Relaxed structures: CuInSn

The crystal structure of CuInSn was changed from F-43m to P4/nmm, P42/mmc or R-3m. The composition was held, and the atoms and the lattice relaxed within each structure's symmetry.

CuInSn (F-43m), relaxed in r2SCAN+D3(BJ)-ATM (our DFT code):
{"group": "F-43m", "cell": {"a": 6.321}, "sites": [["Cu", "4a", 0, 0, 0], ["In", "4c", 0.25, 0.25, 0.25], ["Sn", "4d", 0.25, 0.25, 0.75]]}

CuInSn (F-43m), relaxed in WC (SIESTA):
{"group": "F-43m", "cell": {"a": 6.365}, "sites": [["Cu", "4a", 0, 0, 0], ["In", "4c", 0.25, 0.25, 0.25], ["Sn", "4d", 0.25, 0.25, 0.75]]}

CuInSn (P4/nmm), relaxed in r2SCAN+D3(BJ)-ATM (our DFT code):
{"group": "P4/nmm", "origin": 2, "cell": {"a": 4.464, "c": 6.358}, "sites": [["Cu", "2c", 0.25, 0.25, 0.748], ["In", "2a", 0.25, 0.75, 0], ["Sn", "2b", 0.25, 0.75, 0.5]]}

CuInSn (P4/nmm), relaxed in WC (SIESTA):
{"group": "P4/nmm", "origin": 2, "cell": {"a": 4.501, "c": 6.386}, "sites": [["Cu", "2c", 0.25, 0.25, 0.7491], ["In", "2a", 0.25, 0.75, 0], ["Sn", "2b", 0.25, 0.75, 0.5]]}

CuInSn (P42/mmc), relaxed in PBEsol (our DFT code):
{"group": "P4_2/mmc", "cell": {"a": 4.446, "c": 6.39}, "sites": [["Cu", "2c", 0, 0.5, 0], ["In", "2e", 0, 0, 0.25], ["Sn", "2f", 0.5, 0.5, 0.25]]}

CuInSn (P42/mmc), relaxed in r2SCAN+D3(BJ)-ATM (our DFT code):
{"group": "P4_2/mmc", "cell": {"a": 4.452, "c": 6.39}, "sites": [["Cu", "2c", 0, 0.5, 0], ["In", "2e", 0, 0, 0.25], ["Sn", "2f", 0.5, 0.5, 0.25]]}

CuInSn (P42/mmc), relaxed in WC (SIESTA):
{"group": "P4_2/mmc", "cell": {"a": 4.484, "c": 6.426}, "sites": [["Cu", "2c", 0, 0.5, 0], ["In", "2e", 0, 0, 0.25], ["Sn", "2f", 0.5, 0.5, 0.25]]}

CuInSn (R-3m), relaxed in r2SCAN+D3(BJ)-ATM (our DFT code):
{"group": "R-3m", "cell": {"a": 4.473, "c": 21.894}, "sites": [["Cu", "6c", 0, 0, 0.2482], ["In", "6c", 0, 0, 0.373], ["Sn", "6c", 0, 0, 0.1227]]}

CuInSn (R-3m), relaxed in WC (SIESTA):
{"group": "R-3m", "cell": {"a": 4.502, "c": 22.062}, "sites": [["Cu", "6c", 0, 0, 0.2484], ["In", "6c", 0, 0, 0.3728], ["Sn", "6c", 0, 0, 0.1227]]}
